Relaxed structures: Cr3Al4

One point defect at a time was put into Cr3Al4: Al vacancy (next to 8 Al and 6 Cr); Cr vacancy (8-fold site). The perfect cell has 35 atoms. Its lattice was held, and the atoms relaxed.

A neutral Al vacancy (next to 8 Al and 6 Cr) in Cr3Al4 (I4/mmm), 35-atom cell, spin-polarized, relaxed in r2SCAN (doubtful):
{"group": "I4", "cell": {"a": 6.704, "c": 20.796}, "sites": [["Al", "2a", 0, 0, 0.2312], ["Al", "2a", 0, 0, 0.3669], ["Al", "2a", 0, 0, 0.6522], ["Al", "8c", 0.0901, 0.2977, 0.447], ["Al", "8c", 0.0957, 0.2829, 0.8722], ["Al", "8c", 0.1004, 0.3003, 0.1509], ["Al", "8c", 0.1013, 0.3029, 0.7307], ["Cr", "2a", 0, 0, 0.0818], ["Cr", "2a", 0, 0, 0.5195], ["Cr", "2a", 0, 0, 0.7949], ["Cr", "8c", 0.0989, 0.3025, 0.3014], ["Cr", "8c", 0.0994, 0.2947, 0.0178], ["Cr", "8c", 0.1, 0.3001, 0.5804]]}

A neutral Al vacancy (next to 8 Al and 6 Cr) in Cr3Al4 (I4/mmm), 35-atom cell, spin-polarized, relaxed in PBEsol:
{"group": "I4", "cell": {"a": 6.691, "c": 20.677}, "sites": [["Al", "2a", 0, 0, 0.2342], ["Al", "2a", 0, 0, 0.3683], ["Al", "2a", 0, 0, 0.6495], ["Al", "8c", 0.0937, 0.3003, 0.4502], ["Al", "8c", 0.0962, 0.2818, 0.8731], ["Al", "8c", 0.1003, 0.2987, 0.1477], ["Al", "8c", 0.1026, 0.304, 0.7312], ["Cr", "2a", 0, 0, 0.0745], ["Cr", "2a", 0, 0, 0.5212], ["Cr", "2a", 0, 0, 0.7939], ["Cr", "8c", 0.099, 0.2956, 0.0204], ["Cr", "8c", 0.0997, 0.3014, 0.5772], ["Cr", "8c", 0.0998, 0.3044, 0.302]]}

A neutral Cr vacancy (8-fold site) in Cr3Al4 (I4/mmm), 35-atom cell, spin-polarized, relaxed in r2SCAN:
{"group": "I4/m", "cell": {"a": 6.704, "c": 20.796}, "sites": [["Al", "4e", 0, 0, 0.1557], ["Al", "4e", 0, 0, 0.4288], ["Al", "16i", 0.0977, 0.2836, 0.0672], ["Al", "16i", 0.0989, 0.3055, 0.3504], ["Cr", "4e", 0, 0, 0.282], ["Cr", "8h", 0.0899, 0.2997, 0.5], ["Cr", "16i", 0.1011, 0.3011, 0.2222]]}

A neutral Cr vacancy (8-fold site) in Cr3Al4 (I4/mmm), 35-atom cell, spin-polarized, relaxed in PBEsol:
{"group": "I4/m", "cell": {"a": 6.691, "c": 20.677}, "sites": [["Al", "4e", 0, 0, 0.1557], ["Al", "4e", 0, 0, 0.4297], ["Al", "16i", 0.0978, 0.2823, 0.0653], ["Al", "16i", 0.0984, 0.3055, 0.3512], ["Cr", "4e", 0, 0, 0.2819], ["Cr", "8h", 0.0862, 0.2994, 0.5], ["Cr", "16i", 0.101, 0.3013, 0.2224]]}
